Relaxed structures: EuNiZnAl2

In EuNiZnAl2, a fraction x of the Ni atoms was replaced by Pd. Every composition used one cell of 10 atoms with 2 of these sites, and the atoms and the lattice relaxed.

EuNiZnAl2 (Fmm2), spin-polarized, relaxed in PBEsol (our DFT code):
{"group": "Fmm2", "cell": {"a": 5.787, "b": 5.806, "c": 10.613}, "sites": [["Al", "8b", 0.25, 0.25, 0.2556], ["Eu", "4a", 0, 0, 0.9987], ["Ni", "4a", 0, 0, 0.3727], ["Zn", "4a", 0, 0, 0.5992]]}

EuNiZnAl2 (Fmm2), spin-polarized, relaxed in vdW-DF2 (VASP):
{"group": "Fmm2", "cell": {"a": 5.974, "b": 6.002, "c": 11.085}, "sites": [["Al", "8b", 0.25, 0.25, 0.2573], ["Eu", "4a", 0, 0, 0.9986], ["Ni", "4a", 0, 0, 0.3688], ["Zn", "4a", 0, 0, 0.5997]]}

EuNiZnAl2 (Fmm2), spin-polarized, relaxed in r2SCAN (our DFT code):
{"group": "Fmm2", "cell": {"a": 5.847, "b": 5.854, "c": 10.692}, "sites": [["Al", "8b", 0.25, 0.25, 0.2559], ["Eu", "4a", 0, 0, 0.999], ["Ni", "4a", 0, 0, 0.3711], ["Zn", "4a", 0, 0, 0.5998]]}

EuNiZnAl2 (Fmm2), spin-polarized, relaxed in HSE06 (our DFT code):
{"group": "Fmm2", "cell": {"a": 5.935, "b": 5.956, "c": 10.781}, "sites": [["Al", "8b", 0.25, 0.25, 0.2586], ["Eu", "4a", 0, 0, 0.9998], ["Ni", "4a", 0, 0, 0.366], ["Zn", "4a", 0, 0, 0.5988]]}

Eu2NiPdZn2Al4 (Amm2), spin-polarized, relaxed in r2SCAN (our DFT code):
{"group": "Amm2", "cell": {"a": 5.933, "b": 5.917, "c": 10.804}, "sites": [["Al", "8f", 0.2604, 0.2413, 0.7531], ["Eu", "2a", 0, 0, 0.0028], ["Eu", "2b", 0.5, 0, 0.4983], ["Ni", "2b", 0.5, 0, 0.8743], ["Pd", "2a", 0, 0, 0.3687], ["Zn", "2a", 0, 0, 0.6067], ["Zn", "2b", 0.5, 0, 0.1005]]}

Eu2NiPdZn2Al4 (Amm2), spin-polarized, relaxed in HSE06 (our DFT code):
{"group": "Amm2", "cell": {"a": 6.031, "b": 6.023, "c": 10.854}, "sites": [["Al", "8f", 0.2616, 0.2391, 0.7556], ["Eu", "2a", 0, 0, 0.0036], ["Eu", "2b", 0.5, 0, 0.4978], ["Ni", "2b", 0.5, 0, 0.8712], ["Pd", "2a", 0, 0, 0.3625], ["Zn", "2a", 0, 0, 0.6048], ["Zn", "2b", 0.5, 0, 0.1013]]}

EuPdZnAl2 (Fmm2), spin-polarized, relaxed in PBEsol (our DFT code):
{"group": "Fmm2", "cell": {"a": 5.893, "b": 5.907, "c": 10.946}, "sites": [["Al", "8b", 0.25, 0.25, 0.2495], ["Eu", "4a", 0, 0, 0.0021], ["Pd", "4a", 0, 0, 0.3748], ["Zn", "4a", 0, 0, 0.6058]]}

EuPdZnAl2 (Fmm2), spin-polarized, relaxed in r2SCAN (our DFT code):
{"group": "Fmm2", "cell": {"a": 5.952, "b": 5.962, "c": 11.024}, "sites": [["Al", "8b", 0.25, 0.25, 0.2496], ["Eu", "4a", 0, 0, 0.002], ["Pd", "4a", 0, 0, 0.3735], ["Zn", "4a", 0, 0, 0.6072]]}
